Relaxed structures: SrCl2

In SrCl2, one Sr atom in 8 was replaced by Ag or Ba. All runs used one cell of 24 atoms, in which the atoms and the lattice relaxed.

Ag substituting for Sr in SrCl2 (Fm-3m), 1 in 8, spin-polarized, relaxed in r2SCAN (VASP):
{"group": "Fm-3m", "cell": {"a": 13.886}, "sites": [["Ag", "4a", 0, 0, 0], ["Cl", "32f", 0.122, 0.122, 0.122], ["Cl", "32f", 0.1256, 0.1256, 0.3744], ["Sr", "4b", 0, 0, 0.5], ["Sr", "24d", 0, 0.25, 0.25]]}

Ag substituting for Sr in SrCl2 (Fm-3m), 1 in 8, spin-polarized, relaxed in PBE (VASP):
{"group": "Fm-3m", "cell": {"a": 13.997}, "sites": [["Ag", "4a", 0, 0, 0], ["Cl", "32f", 0.1227, 0.1227, 0.1227], ["Cl", "32f", 0.1255, 0.1255, 0.3745], ["Sr", "4b", 0, 0, 0.5], ["Sr", "24d", 0, 0.25, 0.25]]}

Ba substituting for Sr in SrCl2 (Fm-3m), 1 in 8, relaxed in r2SCAN (VASP):
{"group": "Fm-3m", "cell": {"a": 14.081}, "sites": [["Ba", "4a", 0, 0, 0], ["Cl", "32f", 0.1244, 0.1244, 0.3756], ["Cl", "32f", 0.1282, 0.1282, 0.1282], ["Sr", "4b", 0, 0, 0.5], ["Sr", "24d", 0, 0.25, 0.25]]}

Ba substituting for Sr in SrCl2 (Fm-3m), 1 in 8, relaxed in PBE (VASP):
{"group": "Fm-3m", "cell": {"a": 14.176}, "sites": [["Ba", "4a", 0, 0, 0], ["Cl", "32f", 0.1244, 0.1244, 0.3756], ["Cl", "32f", 0.128, 0.128, 0.128], ["Sr", "4b", 0, 0, 0.5], ["Sr", "24d", 0, 0.25, 0.25]]}
